Relaxed structures from a DFT study of interstitial Al in GeSi (F-43m)

They can include metastable forms and reference structures, such as a clean host or a free molecule. Learned potentials proposed many of the starting structures, and made any amorphous part.

A periodic cell (AlGe27Si27, charge +3), relaxed in r2SCAN:
55
Lattice="-8.3202 0 8.3202 0 8.3202 8.3202 -8.3202 8.3202 0" pbc="T T T"
Ge -2.674 2.675 0.055
Ge -5.521 5.519 0.089
Ge -2.656 0.045 2.67
Ge -0.038 2.684 2.687
Ge -5.526 2.762 2.78
Ge -8.309 5.535 2.793
Ge -2.776 5.522 2.78
Ge -5.541 8.296 2.792
Si -4.156 4.149 4.161
Si -6.915 6.909 4.167
Si -9.682 9.695 4.185
Ge -5.496 0.052 5.488
Ge -8.308 2.771 5.543
Ge -2.777 2.76 5.528
Ge -5.539 5.521 5.543
Ge -0.091 5.524 5.522
Ge -8.3 8.29 5.536
Ge -2.789 8.298 5.545
Ge -11.044 5.558 5.55
Ge -5.55 11.024 5.554
Si -6.918 4.146 6.922
Si -4.163 6.91 6.92
Si -9.686 6.957 6.965
Si -12.446 9.709 6.953
Si -6.954 9.683 6.957
Si -9.736 12.448 6.952
Ge -5.539 2.77 8.309
Ge -8.301 5.521 8.301
Ge -2.79 5.537 8.315
Ge -16.629 8.323 8.317
Ge -11.074 8.327 8.331
Ge -5.531 8.292 8.303
Ge -8.319 11.091 8.316
Si -9.693 4.187 9.703
Si -12.437 6.96 9.727
Si -6.967 6.961 9.685
Si -15.2 9.671 9.68
Si -9.704 9.727 9.698
Si -4.18 9.689 9.696
Si -6.951 12.444 9.734
Si -12.467 12.458 9.706
Si -9.655 15.201 9.662
Ge -5.546 5.569 11.046
Ge -8.336 8.33 11.071
Ge -11.087 11.089 11.086
Si -9.727 6.965 12.439
Si -6.958 9.712 12.442
Si -15.344 12.413 12.435
Si -12.378 15.343 12.383
Si -12.452 9.699 12.454
Si -9.703 12.455 12.466
Al -13.791 13.826 13.806
Si -9.673 9.667 15.206
Si -15.245 15.224 15.242
Si -12.42 12.399 15.355

A periodic cell (AlGe27Si27, charge +1), relaxed in r2SCAN:
55
Lattice="-8.3202 0 8.3202 0 8.3202 8.3202 -8.3202 8.3202 0" pbc="T T T"
Ge -2.723 2.694 0.027
Ge -5.54 5.534 0.048
Ge -0.053 0.019 0.063
Ge -2.687 0.019 2.705
Ge -8.347 11.003 2.728
Ge -8.297 5.532 2.777
Ge -2.761 5.521 2.767
Ge -5.532 8.299 2.776
Si -4.146 4.143 4.153
Si -6.911 6.918 4.16
Si -9.692 9.681 4.172
Ge -5.537 0.034 5.537
Ge -11.031 5.535 5.529
Ge -5.532 5.518 5.539
Ge -0.039 5.536 5.541
Ge -8.295 8.297 5.539
Ge -2.77 8.302 5.539
Ge -5.537 11.034 5.532
Ge -11.08 11.076 5.534
Si -6.922 4.145 6.924
Si -9.682 6.939 6.935
Si -4.154 6.92 6.919
Si -12.459 9.716 6.937
Si -6.934 9.693 6.936
Si -9.716 12.465 6.936
Ge -8.309 5.52 8.309
Ge -2.77 5.536 8.304
Ge -11.078 8.313 8.312
Ge -5.534 8.302 8.303
Ge -13.864 11.076 8.311
Ge -8.311 11.089 8.312
Si -9.693 4.158 9.701
Si -12.453 6.94 9.711
Si -6.939 6.942 9.682
Si -15.222 9.68 9.7
Si -9.696 9.709 9.694
Si -4.163 9.68 9.702
Si -12.46 12.463 9.676
Si -6.933 12.462 9.72
Si -9.692 15.22 9.703
Ge -5.537 5.533 11.03
Ge -8.314 8.316 11.078
Ge -11.079 11.089 11.078
Ge -5.525 11.075 11.085
Si -15.308 12.426 12.405
Si -12.425 15.305 12.417
Si -9.708 6.943 12.457
Si -12.453 9.693 12.457
Si -6.935 9.715 12.458
Si -9.676 12.462 12.459
Ge -8.309 11.077 13.864
Al -13.856 13.865 13.858
Si -9.691 9.682 15.228
Si -12.405 12.422 15.309
Si -15.291 15.307 15.296

A periodic cell (AlGe27Si27, charge -1), relaxed in r2SCAN:
55
Lattice="-8.3202 0 8.3202 0 8.3202 8.3202 -8.3202 8.3202 0" pbc="T T T"
Ge -0.066 0.034 0.073
Ge -5.557 5.538 0.07
Ge -2.708 0.029 2.719
Ge -5.543 2.761 2.783
Ge -8.306 5.534 2.787
Ge -2.777 5.518 2.781
Ge -5.543 8.319 2.785
Ge -8.342 11.024 2.765
Si -4.161 4.164 4.163
Si -6.933 6.948 4.165
Si -9.713 9.704 4.181
Ge -5.546 0.027 5.549
Ge -2.791 2.756 5.547
Ge -11.025 5.538 5.534
Ge -2.784 8.318 5.546
Ge -5.548 11.065 5.548
Ge -8.308 2.757 5.556
Ge -5.546 5.543 5.55
Ge -0.068 5.537 5.566
Ge -8.311 8.315 5.554
Si -6.934 4.167 6.936
Si -9.679 6.949 6.943
Si -4.162 6.952 6.934
Si -6.955 9.722 6.949
Si -12.466 9.72 6.952
Si -9.75 12.472 6.953
Ge -5.552 2.761 8.312
Ge -8.317 5.519 8.322
Ge -2.79 5.538 8.312
Ge -11.094 8.294 8.324
Ge -5.551 8.323 8.313
Ge -2.754 11.04 8.338
Ge -8.336 11.084 8.326
Si -9.704 4.158 9.714
Si -12.471 6.952 9.737
Si -6.944 6.954 9.684
Si -15.242 9.71 9.709
Si -9.71 9.697 9.708
Si -4.171 9.709 9.713
Si -12.463 12.472 9.679
Si -6.958 12.471 9.733
Si -9.707 15.232 9.713
Ge -5.54 5.535 11.032
Ge -8.324 8.298 11.093
Ge -11.086 11.084 11.086
Si -15.316 12.487 12.428
Si -12.412 15.306 12.412
Si -9.734 6.952 12.474
Si -12.463 9.722 12.465
Si -6.948 9.719 12.468
Si -9.672 12.469 12.464
Al -13.878 13.907 13.87
Si -9.703 9.707 15.242
Si -12.42 12.489 15.309
Si -15.328 15.314 15.329

A periodic cell (AlGe27Si27, atomic moments summing to 0.3 μB), relaxed in r2SCAN:
55
Lattice="-8.3202 0 8.3202 0 8.3202 8.3202 -8.3202 8.3202 0" pbc="T T T"
Ge -0.052 0.018 0.06
Ge -5.542 5.531 0.052
Ge -2.689 0.019 2.705
Ge -8.338 11.006 2.74
Ge -8.294 5.525 2.777
Ge -2.763 5.513 2.768
Ge -5.53 8.302 2.775
Si -4.147 4.146 4.153
Si -6.914 6.926 4.157
Si -9.694 9.685 4.172
Ge -5.536 0.026 5.536
Ge -11.021 5.533 5.526
Ge -5.532 5.524 5.54
Ge -0.047 5.53 5.546
Ge -8.296 8.298 5.542
Ge -2.771 8.302 5.536
Ge -5.536 11.041 5.536
Ge -11.087 11.069 5.534
Si -6.921 4.148 6.923
Si -9.674 6.939 6.936
Si -4.151 6.929 6.921
Si -12.456 9.713 6.938
Si -6.939 9.701 6.939
Si -9.725 12.462 6.939
Ge -8.306 5.512 8.309
Ge -2.773 5.529 8.303
Ge -11.079 8.3 8.312
Ge -5.536 8.305 8.303
Ge -2.732 11.021 8.336
Ge -13.863 11.071 8.307
Ge -8.317 11.079 8.314
Si -9.691 4.152 9.702
Si -12.454 6.941 9.718
Si -6.937 6.942 9.678
Si -15.225 9.686 9.699
Si -9.698 9.7 9.696
Si -4.16 9.688 9.701
Si -12.455 12.462 9.672
Si -6.938 12.461 9.72
Si -9.691 15.218 9.702
Ge -5.532 5.529 11.025
Ge -8.314 8.303 11.079
Ge -11.078 11.081 11.078
Ge -5.527 11.071 11.088
Si -15.305 12.449 12.41
Si -12.412 15.303 12.408
Si -9.714 6.942 12.458
Si -12.451 9.701 12.456
Si -6.937 9.712 12.456
Si -9.669 12.461 12.456
Ge -8.304 11.07 13.864
Al -13.858 13.878 13.854
Si -9.691 9.687 15.229
Si -12.407 12.451 15.303
Si -15.302 15.303 15.303

A periodic cell (AlGe27Si27, charge +2, atomic moments summing to 0.5 μB), relaxed in r2SCAN:
55
Lattice="-8.3202 0 8.3202 0 8.3202 8.3202 -8.3202 8.3202 0" pbc="T T T"
Ge -0.029 0.008 0.038
Ge -2.704 2.689 0.041
Ge -5.531 5.535 0.054
Ge -2.697 0.022 2.708
Ge -0.033 2.686 2.713
Ge -5.525 2.76 2.766
Ge -8.302 5.534 2.776
Ge -2.767 5.517 2.771
Ge -5.539 8.297 2.778
Si -4.151 4.146 4.156
Si -6.914 6.913 4.161
Si -9.692 9.683 4.174
Ge -5.536 0.045 5.534
Ge -11.027 5.54 5.544
Ge -5.535 5.52 5.541
Ge -0.049 5.537 5.531
Ge -8.296 8.296 5.537
Ge -2.773 8.297 5.544
Ge -5.541 11.025 5.541
Ge -11.082 11.079 5.529
Si -6.92 4.146 6.923
Si -4.156 6.915 6.92
Si -12.448 9.715 6.941
Si -6.946 9.692 6.949
Si -9.714 12.46 6.937
Si -9.682 6.952 6.952
Ge -8.305 5.521 8.305
Ge -2.77 5.536 8.304
Ge -11.077 8.321 8.323
Ge -5.532 8.299 8.302
Ge -13.861 11.079 8.307
Ge -8.317 11.092 8.318
Si -9.691 4.169 9.701
Si -12.445 6.947 9.718
Si -6.952 6.953 9.682
Si -15.218 9.68 9.692
Si -9.7 9.718 9.698
Si -4.169 9.683 9.7
Si -12.458 12.459 9.682
Si -6.936 12.458 9.718
Si -9.689 15.218 9.695
Ge -5.545 5.541 11.025
Ge -8.324 8.323 11.076
Ge -11.084 11.088 11.083
Si -9.715 6.949 12.447
Si -6.942 9.715 12.447
Si -15.314 12.42 12.41
Si -12.422 15.31 12.42
Si -12.452 9.691 12.457
Si -9.683 12.458 12.46
Al -13.83 13.839 13.834
Ge -8.305 11.08 13.863
Si -9.685 9.679 15.223
Si -12.406 12.414 15.322
Si -15.275 15.283 15.277

A periodic cell (AlGe64Si64, atomic moments summing to 0.2 μB), relaxed in r2SCAN:
129
Lattice="-11.0936 0 11.0936 0 11.0936 11.0936 -11.0936 11.0936 0" pbc="T T T"
Ge -5.502 5.495 0.042
Ge -0.067 0.057 0.065
Ge -8.328 8.328 0.059
Ge -2.775 0.013 2.772
Ge -5.546 2.781 2.772
Ge -8.32 5.551 2.777
Ge -11.104 8.329 2.781
Ge -5.548 8.323 2.776
Ge -8.327 11.103 2.779
Si -4.165 4.172 4.161
Si -6.935 6.944 4.162
Si -9.713 9.715 4.161
Si -12.477 12.491 4.161
Ge -5.48 0.058 5.482
Ge -8.316 2.783 5.543
Ge -2.775 2.779 5.542
Ge -0.049 5.489 5.501
Ge -11.091 5.552 5.547
Ge -5.549 5.553 5.547
Ge -13.859 8.329 5.536
Ge -8.322 8.327 5.546
Ge -2.779 8.322 5.545
Ge -11.095 11.097 5.546
Ge -5.55 11.097 5.546
Ge -8.322 13.866 5.542
Si -6.932 4.17 6.932
Si -9.709 6.944 6.933
Si -4.165 6.944 6.934
Si -12.478 9.715 6.93
Si -6.935 9.716 6.932
Si -15.243 12.504 6.934
Si -9.712 12.491 6.93
Si -12.494 15.247 6.939
Ge -8.32 0.059 8.319
Ge -11.098 2.783 8.323
Ge -5.544 2.783 8.315
Ge -13.862 5.55 8.32
Ge -2.781 5.549 8.318
Ge -8.321 5.551 8.319
Ge -16.579 8.326 8.314
Ge -11.093 8.327 8.318
Ge -5.55 8.327 8.32
Ge -0.065 8.326 8.323
Ge -13.861 11.104 8.314
Ge -8.322 11.102 8.318
Ge -2.781 11.104 8.324
Ge -11.1 13.865 8.318
Ge -8.322 16.586 8.318
Si -9.71 4.17 9.706
Si -12.477 6.944 9.704
Si -6.935 6.944 9.704
Si -15.239 9.735 9.715
Si -9.708 9.716 9.705
Si -4.166 9.716 9.707
Si -18.012 12.512 9.719
Si -12.479 12.49 9.707
Si -6.933 12.491 9.705
Si -9.732 15.244 9.721
Si -15.259 15.262 9.709
Si -12.506 18.029 9.725
Ge -13.867 2.779 11.093
Ge -8.326 2.783 11.096
Ge -11.094 5.553 11.091
Ge -5.551 5.553 11.091
Ge -13.863 8.324 11.093
Ge -8.32 8.327 11.091
Ge -2.783 8.33 11.101
Ge -16.638 11.105 11.094
Ge -11.094 11.097 11.091
Ge -5.549 11.1 11.091
Ge -13.866 13.873 11.089
Ge -8.322 13.867 11.093
Ge -11.103 16.645 11.097
Si -12.478 4.171 12.476
Si -9.708 6.943 12.476
Si -15.248 6.953 12.487
Si -18.016 9.735 12.494
Si -12.48 9.718 12.479
Si -6.931 9.716 12.476
Si -20.801 12.503 12.492
Si -15.255 12.497 12.48
Si -9.713 12.491 12.478
Si -4.166 12.492 12.476
Si -6.943 15.249 12.49
Si -18.025 15.262 12.478
Si -12.484 15.263 12.481
Si -15.258 18.036 12.477
Si -9.733 18.029 12.502
Si -12.498 20.81 12.497
Ge -11.098 2.78 13.865
Ge -8.323 5.549 13.86
Ge -13.868 5.552 13.866
Ge -11.095 8.321 13.862
Ge -5.54 8.33 13.857
Ge -13.869 11.1 13.864
Ge -8.315 11.104 13.859
Ge -16.644 13.873 13.868
Ge -11.094 13.874 13.863
Ge -13.868 16.65 13.866
Si -12.488 6.951 15.245
Si -9.721 9.734 15.236
Si -12.484 12.497 15.248
Si -6.936 12.503 15.24
Si -20.796 15.247 15.239
Si -15.255 15.263 15.248
Si -18.006 18.028 15.226
Si -15.239 20.81 15.233
Si -15.257 9.718 15.252
Si -18.025 12.49 15.252
Si -9.712 15.262 15.252
Si -12.478 18.035 15.254
Ge -8.313 8.327 16.579
Ge -11.1 11.106 16.635
Ge -13.87 13.874 16.64
Ge -16.636 16.646 16.633
Si -12.498 9.735 18.013
Si -15.258 12.49 18.022
Si -9.725 12.51 18.011
Si -18.009 15.244 18.005
Si -12.479 15.262 18.022
Si -20.86 17.993 17.971
Si -15.232 18.029 18.004
Si -17.963 20.869 17.966
Ge -16.639 13.867 19.412
Al -19.416 19.443 19.409
Si -12.492 12.503 20.795
Si -15.244 15.248 20.79
Si -17.973 17.993 20.851
Si -20.867 20.869 20.857

A periodic cell (AlGe64Si64, charge +2, atomic moments summing to 0.5 μB), relaxed in r2SCAN:
129
Lattice="-11.0936 0 11.0936 0 11.0936 11.0936 -11.0936 11.0936 0" pbc="T T T"
Ge -2.771 2.772 0.007
Ge -0.059 0.058 0.059
Ge -5.479 5.478 0.066
Ge -8.319 8.325 0.064
Ge -2.772 0.008 2.771
Ge -5.539 2.772 2.775
Ge -0.009 2.772 2.771
Ge -8.316 5.55 2.784
Ge -2.774 5.539 2.773
Ge -11.097 8.328 2.783
Ge -5.546 8.319 2.785
Ge -8.325 11.1 2.784
Si -4.165 4.166 4.164
Si -6.936 6.94 4.167
Si -9.706 9.71 4.165
Si -12.479 12.48 4.162
Ge -5.478 0.064 5.479
Ge -8.317 2.788 5.544
Ge -2.776 2.773 5.539
Ge -5.548 5.55 5.547
Ge -0.065 5.478 5.48
Ge -11.092 5.555 5.549
Ge -13.859 8.328 5.545
Ge -2.786 8.319 5.544
Ge -11.094 11.094 5.547
Ge -8.325 13.86 5.546
Ge -8.321 8.323 5.55
Ge -5.552 11.095 5.55
Si -6.936 4.172 6.934
Si -9.707 6.941 6.935
Si -4.168 6.94 6.934
Si -12.477 9.711 6.935
Si -6.937 9.711 6.935
Si -15.24 12.5 6.946
Si -9.707 12.48 6.935
Si -12.499 15.241 6.946
Ge -8.321 0.068 8.318
Ge -11.098 2.788 8.324
Ge -5.546 2.788 8.315
Ge -13.858 5.55 8.324
Ge -2.785 5.549 8.314
Ge -8.322 5.553 8.32
Ge -16.578 8.327 8.324
Ge -11.092 8.323 8.321
Ge -5.551 8.324 8.32
Ge -0.066 8.326 8.316
Ge -13.858 11.1 8.317
Ge -8.321 11.095 8.32
Ge -2.786 11.101 8.323
Ge -11.097 13.86 8.316
Ge -5.547 13.861 8.323
Ge -8.323 16.581 8.321
Si -9.707 4.171 9.705
Si -12.476 6.94 9.706
Si -6.937 6.941 9.704
Si -15.234 9.74 9.732
Si -9.707 9.711 9.705
Si -4.166 9.711 9.704
Si -18.006 12.509 9.728
Si -12.481 12.487 9.713
Si -6.936 12.48 9.706
Si -9.732 15.24 9.729
Si -15.256 15.262 9.711
Si -12.504 18.014 9.726
Ge -8.326 2.787 11.095
Ge -11.094 5.55 11.092
Ge -5.551 5.555 11.09
Ge -13.857 8.32 11.095
Ge -8.322 8.324 11.09
Ge -2.784 8.328 11.095
Ge -16.632 11.113 11.106
Ge -11.092 11.096 11.089
Ge -5.548 11.095 11.092
Ge -13.867 13.875 11.091
Ge -8.318 13.861 11.094
Ge -11.104 16.64 11.102
Si -12.477 4.166 12.476
Si -9.708 6.94 12.473
Si -15.238 6.955 12.497
Si -18.004 9.737 12.502
Si -12.482 9.724 12.479
Si -6.937 9.711 12.474
Si -20.789 12.498 12.493
Si -15.247 12.502 12.489
Si -9.717 12.488 12.478
Si -4.163 12.48 12.477
Si -6.949 15.24 12.498
Si -18.023 15.262 12.478
Si -12.491 15.258 12.487
Si -15.257 18.031 12.478
Si -9.729 18.014 12.502
Si -12.495 20.795 12.493
Ge -8.326 5.55 13.855
Ge -11.097 8.32 13.854
Ge -5.547 8.328 13.856
Ge -13.87 11.099 13.866
Ge -8.319 11.1 13.855
Ge -16.646 13.874 13.869
Ge -11.094 13.875 13.864
Ge -13.869 16.652 13.867
Si -12.496 6.955 15.237
Si -9.735 9.741 15.231
Si -12.493 12.501 15.243
Si -6.949 12.499 15.239
Si -20.787 15.239 15.233
Si -15.248 15.257 15.245
Si -18.009 18.015 15.232
Si -15.236 20.794 15.234
Si -15.256 9.722 15.254
Si -18.023 12.486 15.255
Si -9.714 15.262 15.253
Si -12.48 18.03 15.255
Ge -8.326 8.328 16.576
Ge -11.109 11.113 16.628
Ge -13.871 13.875 16.643
Ge -16.633 16.638 16.631
Si -12.505 9.738 18.001
Si -15.257 12.487 18.02
Si -9.731 12.51 18.003
Si -18.007 15.241 18.005
Si -12.481 15.263 18.02
Si -20.872 17.973 17.963
Si -15.235 18.014 18.006
Si -17.971 20.871 17.968
Al -19.398 19.404 19.398
Si -12.494 12.497 20.787
Si -15.235 15.239 20.785
Si -20.851 20.857 20.848
Si -17.964 17.969 20.872

A periodic cell (AlGe64Si64, charge +1), relaxed in r2SCAN:
129
Lattice="-11.0936 0 11.0936 0 11.0936 11.0936 -11.0936 11.0936 0" pbc="T T T"
Ge -0.056 0.065 0.052
Ge -5.493 5.501 0.055
Ge -8.319 8.33 0.062
Ge -2.775 0.009 2.772
Ge -5.544 2.784 2.769
Ge -2.776 5.546 2.772
Ge -8.317 5.551 2.782
Ge -11.096 8.332 2.782
Ge -5.541 8.322 2.78
Ge -8.327 11.105 2.781
Si -4.163 4.168 4.16
Si -6.934 6.942 4.162
Si -9.706 9.713 4.166
Si -12.481 12.486 4.161
Ge -5.494 0.066 5.49
Ge -8.315 2.789 5.541
Ge -2.773 2.784 5.543
Ge -0.059 5.503 5.489
Ge -11.094 5.553 5.546
Ge -5.547 5.555 5.544
Ge -13.858 8.332 5.544
Ge -8.321 8.325 5.55
Ge -2.784 8.322 5.538
Ge -11.093 11.102 5.546
Ge -8.326 13.864 5.54
Si -6.935 4.174 6.931
Si -9.709 6.938 6.931
Si -4.166 6.942 6.931
Si -12.473 9.714 6.934
Si -6.934 9.713 6.931
Si -15.238 12.502 6.937
Si -9.706 12.482 6.935
Si -12.492 15.249 6.94
Ge -8.321 0.073 8.318
Ge -11.098 2.79 8.325
Ge -5.545 2.789 8.312
Ge -13.858 5.552 8.324
Ge -8.321 5.557 8.319
Ge -2.785 5.551 8.313
Ge -16.578 8.33 8.322
Ge -11.09 8.326 8.319
Ge -5.553 8.325 8.319
Ge -0.066 8.33 8.315
Ge -13.859 11.105 8.314
Ge -8.321 11.095 8.319
Ge -2.785 11.105 8.324
Ge -11.1 13.864 8.316
Ge -5.543 13.866 8.323
Ge -8.322 16.583 8.319
Si -9.708 4.174 9.705
Si -12.477 6.943 9.706
Si -6.934 6.938 9.707
Si -15.228 9.73 9.722
Si -9.709 9.713 9.707
Si -4.17 9.713 9.703
Si -18.012 12.513 9.72
Si -12.481 12.486 9.71
Si -6.937 12.484 9.703
Si -9.723 15.234 9.72
Si -15.254 15.259 9.707
Si -12.504 18.018 9.719
Ge -13.872 2.784 11.097
Ge -8.328 2.79 11.095
Ge -11.096 5.554 11.093
Ge -5.548 5.553 11.092
Ge -13.861 8.322 11.099
Ge -8.322 8.326 11.088
Ge -2.784 8.332 11.092
Ge -16.64 11.103 11.096
Ge -11.094 11.099 11.093
Ge -5.549 11.103 11.091
Ge -13.868 13.873 11.092
Ge -8.317 13.866 11.098
Ge -11.095 16.645 11.094
Si -12.48 4.169 12.477
Si -15.239 6.944 12.495
Si -9.709 6.942 12.474
Si -18.012 9.729 12.507
Si -12.483 9.717 12.479
Si -6.937 9.714 12.471
Si -20.797 12.504 12.495
Si -15.253 12.488 12.48
Si -9.711 12.487 12.479
Si -4.163 12.486 12.477
Si -6.942 15.249 12.491
Si -18.026 15.26 12.479
Si -12.482 15.258 12.479
Si -15.254 18.031 12.479
Si -9.721 18.02 12.502
Si -12.494 20.799 12.491
Ge -11.099 2.784 13.868
Ge -8.327 5.552 13.856
Ge -11.102 8.322 13.856
Ge -5.547 8.333 13.855
Ge -13.869 11.1 13.865
Ge -8.317 11.105 13.856
Ge -16.642 13.873 13.865
Ge -11.095 13.874 13.866
Ge -13.868 16.646 13.866
Si -12.498 6.945 15.234
Si -9.726 9.73 15.223
Si -12.483 12.488 15.25
Si -6.941 12.504 15.234
Si -20.794 15.25 15.241
Si -18.014 18.02 15.229
Si -15.243 20.799 15.24
Si -15.254 9.717 15.251
Si -18.024 12.486 15.252
Si -15.254 15.258 15.25
Si -9.71 15.259 15.251
Si -12.481 18.031 15.252
Ge -8.325 8.331 16.574
Ge -16.642 11.099 16.639
Ge -11.098 11.102 16.637
Ge -13.868 13.874 16.639
Ge -16.64 16.644 16.638
Si -12.511 9.729 18.008
Si -15.255 12.487 18.021
Si -9.724 12.514 18.009
Si -18.014 15.235 18.011
Si -12.482 15.259 18.023
Si -20.856 17.979 17.97
Si -15.232 18.02 18.012
Si -17.974 20.861 17.97
Al -19.415 19.422 19.411
Si -12.499 12.504 20.793
Si -15.243 15.25 20.791
Si -17.974 17.979 20.853
Si -20.855 20.861 20.851

A periodic cell (AlGe27Si27, charge +1), relaxed in r2SCAN:
55
Lattice="-8.3202 0 8.3202 0 8.3202 8.3202 -8.3202 8.3202 0" pbc="T T T"
Ge -0.035 2.794 2.774
Ge -2.8 5.554 2.776
Ge -5.659 8.22 2.865
Si -9.743 9.735 4.145
Si -4.201 4.185 4.156
Si -7.082 6.886 4.254
Ge -2.798 2.796 5.531
Ge -5.564 5.571 5.547
Ge -0.027 5.551 5.547
Ge -8.353 8.371 5.54
Ge -2.791 8.313 5.554
Ge -5.578 11.108 5.553
Si -9.633 6.886 6.819
Si -7.004 4.238 6.886
Si -4.195 6.955 6.941
Si -12.496 9.711 6.902
Si -6.957 9.73 6.938
Si -9.731 12.491 6.928
Ge -5.644 2.845 8.243
Ge -11.033 8.225 8.229
Ge -8.342 5.564 8.33
Ge -2.792 5.562 8.306
Ge -5.575 8.342 8.321
Ge -0.037 8.319 8.304
Ge -8.343 11.108 8.315
Ge -2.801 11.116 8.316
Ge -5.576 13.872 8.317
Si -9.735 4.185 9.697
Si -12.505 6.951 9.705
Si -6.953 6.953 9.7
Si -15.306 9.707 9.715
Al -12.516 9.661 9.706
Si -9.713 9.705 9.699
Si -4.19 9.739 9.702
Si -12.502 12.525 9.707
Si -6.965 12.501 9.709
Si -9.746 15.279 9.703
Ge -5.584 5.56 11.1
Ge -8.341 8.313 11.103
Ge -2.806 8.344 11.084
Ge -5.58 11.114 11.09
Ge -8.363 13.885 11.07
Ge -11.046 11.154 11.164
Si -9.731 6.936 12.483
Si -12.51 9.708 12.501
Si -6.961 9.73 12.474
Si -15.283 12.492 12.483
Si -9.692 12.567 12.517
Si -12.506 15.279 12.466
Ge -5.586 8.319 13.857
Ge -8.351 11.093 13.861
Ge -11.137 13.888 13.85
Si -12.501 12.504 15.248
Si -9.74 9.733 15.252
Si -15.282 15.259 15.25

A periodic cell (AlGe27Si27, charge +2, net moment 1 μB), relaxed in HSE06:
55
Lattice="-8.3202 0 8.3202 0 8.3202 8.3202 -8.3202 8.3202 0" pbc="T T T"
Ge -0.04 0.019 0.048
Ge -2.695 2.677 0.05
Ge -5.529 5.535 0.051
Ge -2.689 0.026 2.7
Ge -0.043 2.676 2.703
Ge -5.531 2.764 2.771
Ge -8.298 5.533 2.779
Ge -2.77 5.523 2.774
Ge -5.537 8.293 2.78
Si -4.152 4.149 4.157
Si -6.914 6.915 4.162
Si -9.696 9.687 4.182
Ge -5.536 0.041 5.534
Ge -8.305 2.765 5.543
Ge -11.026 5.538 5.545
Ge -5.533 5.524 5.538
Ge -0.045 5.536 5.53
Ge -8.297 8.294 5.538
Ge -2.776 8.295 5.542
Ge -5.537 11.025 5.54
Ge -11.086 11.084 5.535
Si -6.916 4.151 6.918
Si -4.157 6.915 6.918
Si -12.451 9.715 6.944
Si -6.944 9.691 6.946
Si -9.71 12.46 6.94
Si -9.682 6.951 6.952
Ge -5.54 2.765 8.306
Ge -8.301 5.519 8.303
Ge -2.773 5.534 8.303
Ge -11.077 8.32 8.32
Ge -5.532 8.297 8.301
Ge -8.314 11.086 8.316
Si -9.694 4.178 9.702
Si -12.444 6.95 9.714
Si -6.952 6.954 9.681
Si -15.208 9.68 9.692
Si -9.701 9.716 9.698
Si -4.177 9.685 9.705
Si -12.456 12.459 9.684
Si -6.939 12.458 9.714
Si -9.688 15.209 9.695
Ge -5.546 5.54 11.026
Ge -8.321 8.322 11.076
Ge -11.083 11.086 11.084
Si -9.712 6.952 12.447
Si -15.319 12.412 12.401
Si -12.416 15.31 12.414
Si -12.451 9.691 12.454
Si -6.945 9.715 12.45
Si -9.684 12.458 12.457
Al -13.834 13.836 13.84
Si -9.685 9.679 15.213
Si -12.396 12.406 15.327
Si -15.284 15.292 15.286

A periodic cell (AlGe27Si27, charge +1), relaxed in HSE06:
55
Lattice="-8.3202 0 8.3202 0 8.3202 8.3202 -8.3202 8.3202 0" pbc="T T T"
Ge -2.723 2.694 0.027
Ge -5.54 5.534 0.048
Ge -0.053 0.019 0.063
Ge -2.687 0.019 2.705
Ge -8.347 11.003 2.728
Ge -8.297 5.532 2.777
Ge -2.761 5.521 2.767
Ge -5.532 8.299 2.776
Si -4.146 4.143 4.153
Si -6.911 6.918 4.16
Si -9.692 9.681 4.172
Ge -5.537 0.034 5.537
Ge -11.031 5.535 5.529
Ge -5.532 5.518 5.539
Ge -0.039 5.536 5.541
Ge -8.295 8.297 5.539
Ge -2.77 8.302 5.539
Ge -5.537 11.034 5.532
Ge -11.08 11.076 5.534
Si -6.922 4.145 6.924
Si -9.682 6.939 6.935
Si -4.154 6.92 6.919
Si -12.459 9.716 6.937
Si -6.934 9.693 6.936
Si -9.716 12.465 6.936
Ge -8.309 5.52 8.309
Ge -2.77 5.536 8.304
Ge -11.078 8.313 8.312
Ge -5.534 8.302 8.303
Ge -13.864 11.076 8.311
Ge -8.311 11.089 8.312
Si -9.693 4.158 9.701
Si -12.453 6.94 9.711
Si -6.939 6.942 9.682
Si -15.222 9.68 9.7
Si -9.696 9.709 9.694
Si -4.163 9.68 9.702
Si -12.46 12.463 9.676
Si -6.933 12.462 9.72
Si -9.692 15.22 9.703
Ge -5.537 5.533 11.03
Ge -8.314 8.316 11.078
Ge -11.079 11.089 11.078
Ge -5.525 11.075 11.085
Si -15.308 12.426 12.405
Si -12.425 15.305 12.417
Si -9.708 6.943 12.457
Si -12.453 9.693 12.457
Si -6.935 9.715 12.458
Si -9.676 12.462 12.459
Ge -8.309 11.077 13.864
Al -13.856 13.865 13.858
Si -9.691 9.682 15.228
Si -12.405 12.422 15.309
Si -15.291 15.307 15.296

A periodic cell (AlGe27Si27, net moment 1 μB), relaxed in HSE06:
55
Lattice="-8.3202 0 8.3202 0 8.3202 8.3202 -8.3202 8.3202 0" pbc="T T T"
Ge -0.052 0.018 0.06
Ge -5.542 5.531 0.052
Ge -2.689 0.019 2.705
Ge -8.338 11.006 2.74
Ge -8.294 5.525 2.777
Ge -2.763 5.513 2.768
Ge -5.53 8.302 2.775
Si -4.147 4.146 4.153
Si -6.914 6.926 4.157
Si -9.694 9.685 4.172
Ge -5.536 0.026 5.536
Ge -11.021 5.533 5.526
Ge -5.532 5.524 5.54
Ge -0.047 5.53 5.546
Ge -8.296 8.298 5.542
Ge -2.771 8.302 5.536
Ge -5.536 11.041 5.536
Ge -11.087 11.069 5.534
Si -6.921 4.148 6.923
Si -9.674 6.939 6.936
Si -4.151 6.929 6.921
Si -12.456 9.713 6.938
Si -6.939 9.701 6.939
Si -9.725 12.462 6.939
Ge -8.306 5.512 8.309
Ge -2.773 5.529 8.303
Ge -11.079 8.3 8.312
Ge -5.536 8.305 8.303
Ge -2.732 11.021 8.336
Ge -13.863 11.071 8.307
Ge -8.317 11.079 8.314
Si -9.691 4.152 9.702
Si -12.454 6.941 9.718
Si -6.937 6.942 9.678
Si -15.225 9.686 9.699
Si -9.698 9.7 9.696
Si -4.16 9.688 9.701
Si -12.455 12.462 9.672
Si -6.938 12.461 9.72
Si -9.691 15.218 9.702
Ge -5.532 5.529 11.025
Ge -8.314 8.303 11.079
Ge -11.078 11.081 11.078
Ge -5.527 11.071 11.088
Si -15.305 12.449 12.41
Si -12.412 15.303 12.408
Si -9.714 6.942 12.458
Si -12.451 9.701 12.456
Si -6.937 9.712 12.456
Si -9.669 12.461 12.456
Ge -8.304 11.07 13.864
Al -13.858 13.878 13.854
Si -9.691 9.687 15.229
Si -12.407 12.451 15.303
Si -15.302 15.303 15.303
